Au3In4Sn2 (P-3m1)

Au3In4Sn2 was derived from Au3In4Sn2 (P3m1; itself made from AuIn2 by substitution) by rearranging the In and Sn atoms into a pattern of space group P-3m1.

Method
The geometry is from r2SCAN (VASP, 450 eV cutoff) under symmetry constraints. Values from the machine-learned potential PET-OMat-S and TPSS (VASP) follow a separate relaxation.

Computing times, on virtual CPUs of a shared server
Method | k-points | One run
r2SCAN (VASP) | 7×7×3 | not given
r2SCAN (GPAW) | 7×7×3 | 7.7 min on 8 CPUs
TPSS (VASP) | 7×7×3 | not given
PET-OMat-S | n/a | under 1 s on 1 CPU
One run is the wall time to compute the 9-atom cell from scratch, at fixed geometry with those k-points, plus any analysis of its bands, orbitals and charges, which differs between methods.

The density of states is a broadened average over interpolated bands, and can be 20% or more from the value at the Fermi level itself. The k-mesh alone can make changes of about 3% in the density of states, so its trend here is hardly resolved.

Properties
Property | Method and value
Formation energy (eV/atom) | r2SCAN gives −0.229, PET-OMat-S gives −0.217, TPSS gives −0.162
Volume per atom (Å³) | r2SCAN gives 24.25, PET-OMat-S gives 25.22, TPSS gives 24.58
Bulk modulus (GPa) | PET-OMat-S gives 44
Density of states at E_F (states/eV per atom) | r2SCAN gives 0.33, TPSS gives 0.36

It has no band gap in r2SCAN.

Stability
At 0 K, PET-OMat-S finds no imaginary vibration in a supercell of 36 atoms.

Structure
The crystal is trigonal, P-3m1 (No. 164), with a = 4.660 Å, c = 11.603 Å. Its sites are In 2d (1/3, 2/3, 0.4184), 2d (2/3, 1/3, 0.0787); Sn 2c (0, 0, 0.2522); Au 2d (1/3, 2/3, 0.1691), 1b (0, 0, 1/2).